Computed properties of MgHgZn2Te3Se (Cm)

This crystal was modelled from MgHgZn2Se4 (I-42m) by replacing 75% of the Se by Te in an ordered pattern.

The geometry is from r2SCAN (500 eV cutoff) under symmetry constraints. Values from the hybrid HSE06 and PBEsol follow a separate relaxation.

Computing times, on virtual CPUs of a shared AMD EPYC server
Method | k-points | One run
r2SCAN | 6×6×6 | 3.2 min on 1 CPU
PBEsol | 6×6×6 | 2.1 min on 1 CPU
HSE06 | 3×3×3 | 2.1 min on 1 CPU
One run is the wall time to compute the 8-atom cell from scratch, at fixed geometry with those k-points, plus any analysis of its bands, orbitals and charges, which differs between methods. Semilocal runs correct the energies, forces and stresses of HSE06 for a coarse k-mesh, and a single run's time leaves them out.

Spin-orbit coupling is left out of the properties listed below, though the crystal holds Hg and Te. The HSE06 k-mesh is coarse, which can put its gap about 0.05 eV off.

Property | r2SCAN | HSE06 | PBEsol
Band gap (eV) | 1.31 | 1.70 | 0.80
Formation energy (eV/atom) | −0.635 | −0.675 | −0.481
Volume per atom (Å³) | 29.80 | 30.01 | 29.17
Mean static permittivity | 11.8 | n/a | n/a
Bulk modulus (GPa) | n/a | 45 | 46
Harmonic-mean electron mass (m_e) | 0.119 | 0.123 | 0.081

In r2SCAN the gap is direct; the valence edge is mainly Te p; the conduction edge is mainly Zn s, Te s and Hg s.

At 0 K, r2SCAN finds no imaginary vibration at the zone centre. Its r2SCAN energy of mixing from MgHgZn2Se4 and MgHgZn2Te4 in the I-42m structure is +9 meV/atom.

The crystal is monoclinic (Cm). Its primitive cell in fractional coordinates:
a, b, c = 7.633, 7.633, 7.65 Å; α, β, γ = 132.43°, 132.43°, 69.43°
Mg 0.0078 0.0078 0.033
Zn 0.2384 0.7634 0.4935
Zn 0.7634 0.2384 0.4935
Te 0.8896 0.3748 0.9948
Te 0.6198 0.6198 0.5071
Te 0.3748 0.8896 0.9948
Se 0.1121 0.1121 0.4943
Hg 0.4941 0.4941 0.989

Mg has 1 Se at 2.57 and 3 Te at 2.78 Å; Zn has 1 Se at 2.49 and 3 Te at 2.65 to 2.68 Å; Hg has 1 Se at 2.74 and 3 Te at 2.81 to 2.82 Å.